Computed properties of Zr2TaMoC4 (Cmmm)

Zr2TaMoC4 was built from Zr2TaNbC4 (P2/m; itself made from TaC by substitution) by rearranging the Zr and Nb atoms into a pattern of space group Cmmm, then replacing Nb by Mo.

Method
Structure relaxed by PBEsol in the program GPAW. Relaxed separately: the machine-learned potential PET-OMat-S.

Computing times, on virtual CPUs of a shared server
Method | k-points | One run
PBEsol (GPAW) | 8×8×12 | 3.1 min on 8 CPUs
r2SCAN+rVV10 (VASP) | 8×8×12 | not given
PET-OMat-S | n/a | under 1 s on 1 CPU
One run is the wall time to compute the 8-atom cell from scratch, at fixed geometry with those k-points, plus any analysis of its bands, orbitals and charges, which differs between methods.

The density of states is a broadened average over interpolated bands, and can be 20% or more from the value at the Fermi level itself. The formation energy's elemental references include diamond-cubic C.

Structure
{"space_group": "Cmmm (No. 65)", "abc_angstrom": [6.389, 9.002, 3.197], "angles": [90, 90, 90], "sites": [["C", "4g", 0.2493, 0, 0], ["C", "4j", 0, 0.251, 0.5], ["Mo", "2d", 0, 0, 0.5], ["Zr", "4e", 0.25, 0.25, 0], ["Ta", "2c", 0, 0.5, 0.5]]}

Properties
Property | PBEsol | PET-OMat-S
Formation energy (eV/atom) | −0.622 | −0.596
Volume per atom (Å³) | 11.49 | 11.79
Bulk modulus (GPa) | n/a | 262
Density of states at E_F (states/eV per atom) | 0.34 | n/a

It has no band gap in PBEsol.

Stability
At 0 K, PET-OMat-S finds it unstable, with imaginary vibration in a supercell of 16 atoms (down to 74i cm⁻¹).